Relaxed structures: HfWO5

In HfWO5, every Hf atom was replaced by Ti or Zr. Each began in the structure of HfWO5, and the atoms and the lattice relaxed within its symmetry.

TiWO5 (Pm), unstable to distortion according to a learned potential, relaxed in r2SCAN (VASP):
{"group": "Pm", "cell": {"a": 3.803, "b": 3.762, "c": 6.638, "beta": 106.62}, "sites": [["O", "1a", 0.1926, 0, 0.8849], ["O", "1a", 0.4924, 0, 0.485], ["O", "1a", 0.8268, 0, 0.1539], ["O", "1b", 0.3462, 0.5, 0.1933], ["O", "1b", 0.6462, 0.5, 0.792], ["Ti", "1a", 0.6452, 0, 0.79], ["W", "1a", 0.3506, 0, 0.2008]]}

ZrWO5 (Pm), relaxed in r2SCAN (VASP):
{"group": "Pm", "cell": {"a": 3.884, "b": 3.794, "c": 6.553, "beta": 96.98}, "sites": [["O", "1a", 0.2527, 0, 0.9121], ["O", "1a", 0.3784, 0, 0.4919], ["O", "1a", 0.7946, 0, 0.1686], ["O", "1b", 0.3044, 0.5, 0.2061], ["O", "1b", 0.7883, 0.5, 0.7184], ["W", "1a", 0.2724, 0, 0.2188], ["Zr", "1a", 0.7091, 0, 0.7842]]}

TiWO5 (Pm), held on the lattice of HfWO5, relaxed in r2SCAN (VASP):
{"group": "Pm", "cell": {"a": 3.878, "b": 3.794, "c": 6.542, "beta": 98.37}, "sites": [["O", "1a", 0.2526, 0, 0.897], ["O", "1a", 0.4284, 0, 0.4866], ["O", "1a", 0.8192, 0, 0.1727], ["O", "1b", 0.3273, 0.5, 0.1975], ["O", "1b", 0.7253, 0.5, 0.7723], ["Ti", "1a", 0.6559, 0, 0.7692], ["W", "1a", 0.2913, 0, 0.2046]]}

TiWO5 (Pm), held on the lattice of HfWO5, relaxed in PBEsol (VASP):
{"group": "Pm", "cell": {"a": 3.875, "b": 3.795, "c": 6.558, "beta": 98.99}, "sites": [["O", "1a", 0.2486, 0, 0.896], ["O", "1a", 0.4367, 0, 0.4861], ["O", "1a", 0.8201, 0, 0.1732], ["O", "1b", 0.3279, 0.5, 0.1969], ["O", "1b", 0.7187, 0.5, 0.7751], ["Ti", "1a", 0.6529, 0, 0.7698], ["W", "1a", 0.2952, 0, 0.2029]]}
